Relaxed structures: GaBPSb

In GaBPSb, every Ga atom was replaced by Al or In. Each began in the structure of GaBPSb, and the atoms and the lattice relaxed within its symmetry.

GaBPSb (P3m1), relaxed in AM05 (ABINIT):
{"group": "P3m1", "cell": {"a": 3.742, "c": 6.269}, "sites": [["B", "1a", 0, 0, 0.025], ["Ga", "1b", "1/3", "2/3", 0.4806], ["P", "1a", 0, 0, 0.3415], ["Sb", "1b", "1/3", "2/3", 0.9008]]}

GaBPSb (P3m1), relaxed in rSCAN (GPAW):
{"group": "P3m1", "cell": {"a": 3.76, "c": 6.297}, "sites": [["B", "1a", 0, 0, 0.025], ["Ga", "1b", "1/3", "2/3", 0.4815], ["P", "1a", 0, 0, 0.3408], ["Sb", "1b", "1/3", "2/3", 0.9006]]}

GaBPSb (P3m1), relaxed in LDA (SIESTA):
{"group": "P3m1", "cell": {"a": 3.729, "c": 6.239}, "sites": [["B", "1a", 0, 0, 0.0246], ["Ga", "1b", "1/3", "2/3", 0.4812], ["P", "1a", 0, 0, 0.3422], ["Sb", "1b", "1/3", "2/3", 0.9]]}

AlBPSb (P3m1), relaxed in PBEsol (VASP):
{"group": "P3m1", "cell": {"a": 3.753, "c": 6.343}, "sites": [["Al", "1b", "1/3", "2/3", 0.479], ["B", "1a", 0, 0, 0.0269], ["P", "1a", 0, 0, 0.3402], ["Sb", "1b", "1/3", "2/3", 0.9018]]}

AlBPSb (P3m1), relaxed in AM05 (ABINIT):
{"group": "P3m1", "cell": {"a": 3.753, "c": 6.341}, "sites": [["Al", "1b", "1/3", "2/3", 0.4795], ["B", "1a", 0, 0, 0.0264], ["P", "1a", 0, 0, 0.34], ["Sb", "1b", "1/3", "2/3", 0.9022]]}

AlBPSb (P3m1), relaxed in rSCAN (GPAW):
{"group": "P3m1", "cell": {"a": 3.759, "c": 6.348}, "sites": [["Al", "1b", "1/3", "2/3", 0.4786], ["B", "1a", 0, 0, 0.0268], ["P", "1a", 0, 0, 0.3415], ["Sb", "1b", "1/3", "2/3", 0.9011]]}

AlBPSb (P3m1), relaxed in LDA (SIESTA):
{"group": "P3m1", "cell": {"a": 3.738, "c": 6.307}, "sites": [["Al", "1b", "1/3", "2/3", 0.4796], ["B", "1a", 0, 0, 0.0261], ["P", "1a", 0, 0, 0.3413], ["Sb", "1b", "1/3", "2/3", 0.9009]]}

InBPSb (P3m1), relaxed in PBEsol (VASP):
{"group": "P3m1", "cell": {"a": 3.877, "c": 6.598}, "sites": [["B", "1a", 0, 0, 0.0249], ["In", "1b", "1/3", "2/3", 0.4875], ["P", "1a", 0, 0, 0.3242], ["Sb", "1b", "1/3", "2/3", 0.9114]]}

InBPSb (P3m1), relaxed in AM05 (ABINIT):
{"group": "P3m1", "cell": {"a": 3.879, "c": 6.6}, "sites": [["B", "1a", 0, 0, 0.0247], ["In", "1b", "1/3", "2/3", 0.4874], ["P", "1a", 0, 0, 0.3242], ["Sb", "1b", "1/3", "2/3", 0.9117]]}

InBPSb (P3m1), relaxed in rSCAN (GPAW):
{"group": "P3m1", "cell": {"a": 3.891, "c": 6.618}, "sites": [["B", "1a", 0, 0, 0.0255], ["In", "1b", "1/3", "2/3", 0.4868], ["P", "1a", 0, 0, 0.3249], ["Sb", "1b", "1/3", "2/3", 0.9108]]}

InBPSb (P3m1), relaxed in LDA (SIESTA):
{"group": "P3m1", "cell": {"a": 3.862, "c": 6.561}, "sites": [["B", "1a", 0, 0, 0.0241], ["In", "1b", "1/3", "2/3", 0.4878], ["P", "1a", 0, 0, 0.3253], ["Sb", "1b", "1/3", "2/3", 0.9108]]}

AlBPSb (P3m1), held on the lattice of GaBPSb, relaxed in PBEsol (VASP):
{"group": "P3m1", "cell": {"a": 3.742, "c": 6.268}, "sites": [["Al", "1b", "1/3", "2/3", 0.4791], ["B", "1a", 0, 0, 0.0261], ["P", "1a", 0, 0, 0.3412], ["Sb", "1b", "1/3", "2/3", 0.9016]]}

AlBPSb (P3m1), held on the lattice of GaBPSb, relaxed in AM05 (ABINIT):
{"group": "P3m1", "cell": {"a": 3.742, "c": 6.269}, "sites": [["Al", "1b", "1/3", "2/3", 0.4796], ["B", "1a", 0, 0, 0.0255], ["P", "1a", 0, 0, 0.3409], ["Sb", "1b", "1/3", "2/3", 0.902]]}

AlBPSb (P3m1), held on the lattice of GaBPSb, relaxed in rSCAN (GPAW):
{"group": "P3m1", "cell": {"a": 3.76, "c": 6.297}, "sites": [["Al", "1b", "1/3", "2/3", 0.4784], ["B", "1a", 0, 0, 0.0262], ["P", "1a", 0, 0, 0.3423], ["Sb", "1b", "1/3", "2/3", 0.901]]}

AlBPSb (P3m1), held on the lattice of GaBPSb, relaxed in LDA (SIESTA):
{"group": "P3m1", "cell": {"a": 3.729, "c": 6.239}, "sites": [["Al", "1b", "1/3", "2/3", 0.4797], ["B", "1a", 0, 0, 0.0253], ["P", "1a", 0, 0, 0.3423], ["Sb", "1b", "1/3", "2/3", 0.9007]]}
